Relaxed structures: GeSi13

In GeSi13, every Ge atom was replaced by C or Sn. Each began in the structure of GeSi13, and the atoms and the lattice relaxed within its symmetry.

GeSi13 (R3), relaxed in SCAN (VASP):
{"group": "R3", "cell": {"a": 10.184, "c": 9.428}, "sites": [["Ge", "3a", 0, 0, 0.5002], ["Si", "3a", 0, 0, 0.2457], ["Si", "9b", 0.0471, 0.8092, 0.1656], ["Si", "9b", 0.0473, 0.809, 0.9161], ["Si", "9b", 0.1401, 0.4245, 0.252], ["Si", "9b", 0.1425, 0.4287, 0.501]]}

GeSi13 (R3), relaxed in LDA (CP2K):
{"group": "R3", "cell": {"a": 10.106, "c": 9.356}, "sites": [["Ge", "3a", 0, 0, 0.5002], ["Si", "3a", 0, 0, 0.2467], ["Si", "9b", 0.0472, 0.8094, 0.1658], ["Si", "9b", 0.0473, 0.8091, 0.9162], ["Si", "9b", 0.1407, 0.4254, 0.2515], ["Si", "9b", 0.1426, 0.4286, 0.5008]]}

CSi13 (R3), relaxed in PBEsol (our DFT code):
{"group": "R3", "cell": {"a": 9.839, "c": 9.132}, "sites": [["C", "3a", 0, 0, 0.4979], ["Si", "3a", 0, 0, 0.286], ["Si", "9b", 0.0529, 0.8158, 0.9223], ["Si", "9b", 0.0542, 0.8127, 0.1782], ["Si", "9b", 0.1459, 0.4256, 0.4886], ["Si", "9b", 0.1667, 0.4637, 0.2329]]}

CSi13 (R3), relaxed in SCAN (VASP):
{"group": "R3", "cell": {"a": 9.838, "c": 9.127}, "sites": [["C", "3a", 0, 0, 0.4978], ["Si", "3a", 0, 0, 0.2847], ["Si", "9b", 0.0525, 0.8153, 0.9218], ["Si", "9b", 0.0536, 0.8122, 0.1772], ["Si", "9b", 0.146, 0.426, 0.4897], ["Si", "9b", 0.1661, 0.4623, 0.2338]]}

CSi13 (R3), relaxed in LDA (CP2K):
{"group": "R3", "cell": {"a": 9.76, "c": 9.059}, "sites": [["C", "3a", 0, 0, 0.498], ["Si", "3a", 0, 0, 0.2857], ["Si", "9b", 0.0527, 0.8156, 0.9221], ["Si", "9b", 0.054, 0.8126, 0.1778], ["Si", "9b", 0.1458, 0.4256, 0.489], ["Si", "9b", 0.1666, 0.4633, 0.2332]]}

SnSi13 (R3), relaxed in PBEsol (our DFT code):
{"group": "R3", "cell": {"a": 10.3, "c": 9.538}, "sites": [["Si", "3a", 0, 0, 0.2315], ["Si", "9b", 0.0456, 0.8084, 0.1617], ["Si", "9b", 0.046, 0.8073, 0.9141], ["Si", "9b", 0.1312, 0.4111, 0.2588], ["Si", "9b", 0.1414, 0.4291, 0.5048], ["Sn", "3a", 0, 0, 0.5004]]}

SnSi13 (R3), relaxed in SCAN (VASP):
{"group": "R3", "cell": {"a": 10.295, "c": 9.534}, "sites": [["Si", "3a", 0, 0, 0.231], ["Si", "9b", 0.0455, 0.8086, 0.1618], ["Si", "9b", 0.0461, 0.8073, 0.9142], ["Si", "9b", 0.1308, 0.4106, 0.2589], ["Si", "9b", 0.1413, 0.4289, 0.5047], ["Sn", "3a", 0, 0, 0.5004]]}

SnSi13 (R3), relaxed in LDA (CP2K):
{"group": "R3", "cell": {"a": 10.211, "c": 9.456}, "sites": [["Si", "3a", 0, 0, 0.2327], ["Si", "9b", 0.0457, 0.8085, 0.162], ["Si", "9b", 0.0461, 0.8074, 0.9143], ["Si", "9b", 0.1319, 0.4122, 0.2582], ["Si", "9b", 0.1414, 0.429, 0.5045], ["Sn", "3a", 0, 0, 0.5005]]}

SnSi13 (R3), held on the lattice of GeSi13, relaxed in r2SCAN (our DFT code):
{"group": "R3", "cell": {"a": 10.211, "c": 9.453}, "sites": [["Si", "3a", 0, 0, 0.2315], ["Si", "9b", 0.0456, 0.8084, 0.1617], ["Si", "9b", 0.046, 0.8072, 0.9141], ["Si", "9b", 0.1312, 0.4111, 0.2588], ["Si", "9b", 0.1414, 0.4291, 0.5048], ["Sn", "3a", 0, 0, 0.5004]]}

SnSi13 (R3), held on the lattice of GeSi13, relaxed in PBEsol (our DFT code):
{"group": "R3", "cell": {"a": 10.193, "c": 9.436}, "sites": [["Si", "3a", 0, 0, 0.2311], ["Si", "9b", 0.0455, 0.8082, 0.1614], ["Si", "9b", 0.046, 0.8072, 0.9139], ["Si", "9b", 0.1311, 0.4108, 0.2591], ["Si", "9b", 0.1415, 0.4291, 0.5051], ["Sn", "3a", 0, 0, 0.5004]]}

SnSi13 (R3), held on the lattice of GeSi13, relaxed in SCAN (VASP):
{"group": "R3", "cell": {"a": 10.184, "c": 9.428}, "sites": [["Si", "3a", 0, 0, 0.2306], ["Si", "9b", 0.0455, 0.8083, 0.1616], ["Si", "9b", 0.0459, 0.8072, 0.914], ["Si", "9b", 0.1307, 0.4103, 0.2592], ["Si", "9b", 0.1413, 0.4291, 0.5049], ["Sn", "3a", 0, 0, 0.5004]]}

SnSi13 (R3), held on the lattice of GeSi13, relaxed in LDA (CP2K):
{"group": "R3", "cell": {"a": 10.106, "c": 9.356}, "sites": [["Si", "3a", 0, 0, 0.2324], ["Si", "9b", 0.0456, 0.8084, 0.1618], ["Si", "9b", 0.0461, 0.8073, 0.9141], ["Si", "9b", 0.1319, 0.4119, 0.2585], ["Si", "9b", 0.1415, 0.4291, 0.5047], ["Sn", "3a", 0, 0, 0.5004]]}
